Trigonal LaPdRh3Hg from first principles

This crystal was built from LaPd4Zn (Cmmm; itself a constructed crystal) by relaxing it anew from a structure of space group F-43m, then replacing Zn by Hg, then replacing 75% of the Pd by Rh in an ordered pattern.

Method
We optimised the atoms and lattice with plane-wave r2SCAN in VASP, keeping the symmetry. For comparison we relaxed it with PBEsol (Quantum ESPRESSO) and the machine-learned potential MACE-MPA-0.

Computing times, on virtual CPUs of a shared Intel Xeon server
Method | k-points | One run
r2SCAN (VASP) | 8×8×8 | not given
r2SCAN (GPAW) | 8×8×8 | 2.8 min on 8 CPUs
PBEsol (Quantum ESPRESSO) | 8×8×8 | not given
revTPSS (VASP) | 8×8×8 | not given
MACE-MPA-0 | n/a | under 1 s on 1 CPU
One run is the wall time to compute the 6-atom cell from scratch, at fixed geometry with those k-points, plus any analysis of its bands, orbitals and charges, which differs between methods.

The density of states is a broadened average over interpolated bands, and can be 20% or more from the value at the Fermi level itself.

Structure
The crystal is trigonal (R3m). Its primitive cell in extended XYZ format, in Å:
6
Lattice="0 3.7748 3.7748 3.7995 -0.0247 3.7995 3.7748 3.7748 0" pbc="T T T"
Hg 5.663 5.661 5.663
Pd 4.738 2.811 4.738
Rh 4.726 4.7 2.849
Rh 2.849 2.824 2.849
Rh 2.849 4.7 4.726
La 3.778 7.547 3.778

Properties
Property | r2SCAN | PBEsol | MACE-MPA-0
Formation energy (eV/atom) | −0.375 | −0.331 | −0.374
Volume per atom (Å³) | 18.11 | 17.60 | 18.73
Bulk modulus (GPa) | n/a | n/a | 119
Density of states within 0.4 eV of E_F (states/eV per atom) | 1.11 | 1.16 | n/a

It has no band gap in r2SCAN, and the states at the Fermi level are mainly Rh d. The hybrid HSE06 in the program VASP has no result, as it failed a test of convergence. The hybrid HSEsol in the program VASP has no result, as it failed a test of convergence.

Stability
At 0 K, MACE-MPA-0 finds no imaginary vibration in a supercell of 48 atoms. Its r2SCAN energy of mixing from LaPd4Hg and LaRh4Hg in the F-43m structure is +29 meV/atom.